Relaxed structures: AlGaN2

One point defect at a time was put into strained AlGaN2: Ga vacancy; H interstitial. The perfect cell has 32 atoms. Its lattice was held, and the atoms relaxed.

AlGaN2 (Cm), under -1% of biaxial strain in the (11-20) plane, relaxed in PBEsol:
{"group": "Cm", "cell": {"a": 5.39, "b": 3.17, "c": 5.042, "beta": 90.0}, "sites": [["Al", "2a", 0.1671, 0.5, 0.0013], ["Ga", "2a", 0.3327, 0, 0.4989], ["N", "2a", 0.1687, 0.5, 0.6272], ["N", "2a", 0.3315, 0, 0.1126]]}

A neutral Ga vacancy in AlGaN2 (Cm), under -1% of biaxial strain in the (11-20) plane, 32-atom cell, spin-polarized, relaxed in PBEsol:
31
Lattice="-5.042 5.3901 0 -5.042 -5.3901 0 5.042 0 6.3398" pbc="T T T"
Ga -7.583 1.804 0.029
Al -5.026 3.612 0.017
Ga -7.539 -0.907 1.585
N -4.62 -0.914 1.585
N -6.908 0.908 1.585
Al -5.004 0.912 1.585
Al 0.007 0.879 1.585
N -1.853 1.012 1.585
N -4.449 4.483 1.585
Ga -2.541 -3.586 3.141
Al -5.014 -1.806 3.183
Al 0.016 -1.779 3.153
N -4.473 1.797 3.173
Ga -2.538 1.768 3.182
N 0.565 1.773 3.173
N -1.878 3.592 3.178
N -1.844 -1.835 3.275
N -1.884 -4.475 4.736
N 0.565 -0.9 4.748
Al -5.042 0.905 4.747
N -4.477 -0.9 4.762
Ga -2.544 -0.885 4.752
Ga 2.498 -0.885 4.757
N -1.884 0.915 4.774
Al 0 0.905 4.762
N 3.198 -1.835 6.235
N 0.565 -3.618 6.337
N -1.878 -1.798 6.332
Al 0.028 -1.806 6.326
N 0.569 1.797 6.336
Ga 2.504 1.768 6.327

A neutral H interstitial in AlGaN2 (Cm), under -1% of biaxial strain in the (11-20) plane, 32-atom cell, spin-polarized, relaxed in PBEsol:
33
Lattice="-5.042 5.3901 0 -5.042 -5.3901 0 5.042 0 6.3398" pbc="T T T"
Al -4.915 -1.791 0.04
N -1.908 -1.801 0.028
N -4.522 1.788 0.048
N -4.456 -3.624 0.057
Ga -2.601 1.737 0.056
Ga -7.565 1.764 0.05
Al -5.062 3.606 0.061
Ga -7.655 -0.915 1.619
N -4.49 -0.9 1.629
Ga -2.53 -0.903 1.607
N -6.942 0.894 1.641
Al -5.071 0.899 1.642
N -1.916 0.917 1.628
Al -0.032 0.919 1.635
N 0.463 -0.886 1.662
Ga -2.563 -3.607 3.21
Al -5.062 -1.793 3.205
N -1.933 -1.784 3.18
Al -0.042 -1.789 3.226
N -4.506 1.79 3.222
Ga -2.562 1.807 3.205
N 0.539 1.796 3.213
N -1.894 3.594 3.195
Ga -2.599 -0.847 4.737
N -1.911 -4.516 4.79
N -4.515 -0.906 4.801
N 0.586 -0.89 4.783
Ga 2.517 -0.922 4.77
Al -5.066 0.903 4.81
N -1.894 0.917 4.783
Al -0.012 0.9 4.787
H -1.265 -2.522 5.099
N -1.684 -2.023 5.949
